Tetragonal Zr2NiAl8 from first principles

The starting structure is a calculated one from the Alexandria database (agm003208658).

Method
The DFT code relaxed the cell in r2SCAN, with the DFT code's soft PAW datasets, plane waves to 500 eV, Gaussian smearing of 0.1 eV. A copy was also relaxed with the hybrid HSE06.

Computing times, on virtual CPUs of a shared AMD EPYC server
Method | k-points | One run
r2SCAN | 7×7×3 | 16 s on 1 CPU
r2SCAN+SOC | 7×7×3 | 39 s on 1 CPU
HSEsol | 7×7×3 | 59 s on 2 CPUs
HSE06 | 7×7×3 | 51 s on 2 CPUs
PBEsol+DMFT (w2dynamics) | 8×8×4 | not given
One run is the wall time to compute the 11-atom cell from scratch, at fixed geometry with those k-points, plus any analysis of its bands, orbitals and charges, which differs between methods. DMFT's k-points and times are for primitive cells, which can have fewer atoms, and one run covers its bands and all the iterations of its loop.

The properties listed below are for a state with no moment on Ni. The resistivity is only the part that phonons cause in a perfect, ordered crystal, by the Boltzmann equation with harmonic phonons and no thermal expansion. In tests, half of 74 compounds measured 1.1 to 2 times r2SCAN's value, or 1.2 to 2.1 times PBEsol's, in part from their defects. A quarter measured more, carbides often several times as much, and a few about a third less than was computed. The mean over directions is the inverse of the mean conductivity, and is near a polycrystal's value. HSE06 tends to make a metal's bands too wide and its moments too large, so a GGA is often nearer to measurement.

Structure
The crystal is tetragonal (P4/mmm). Its primitive cell in fractional coordinates:
a, b, c = 4.096, 4.096, 10.775 Å; α, β, γ = 90°, 90°, 90°
Al 0 0.5 0.5
Al 0.5 0 0.5
Al 0.5 0.5 0.3063
Al 0.5 0.5 0.6937
Al 0 0.5 0.1218
Al 0 0.5 0.8782
Al 0.5 0 0.1218
Al 0.5 0 0.8782
Ni 0 0 0
Zr 0 0 0.314
Zr 0 0 0.686

Properties
Formation energy (eV/atom): r2SCAN gives −0.518, HSE06 gives −0.538
Volume per atom (Å³): r2SCAN gives 16.44, HSE06 gives 16.43
Resistivity from phonons at 300 K (mean over directions), in μΩ cm: r2SCAN gives 24.7
Bulk modulus (GPa): HSE06 gives 114

It has no band gap in r2SCAN, and the states at the Fermi level are mainly Al p and Zr d. It has none in HSEsol or HSE06 either. The force field EAM disagrees on the bulk modulus, giving 59 GPa. Dynamical mean-field theory (PBEsol+DMFT in w2dynamics; U = 8.5 eV and J = 0.93 eV on Ni d) describes the paramagnet at 600 K. Such results depend on U and J. The paramagnet is a Fermi liquid. It has a mass enhancement of 1.0 and no large unscreened d moment.

Stability
At 0 K, r2SCAN finds no imaginary vibration in a supercell of 198 atoms.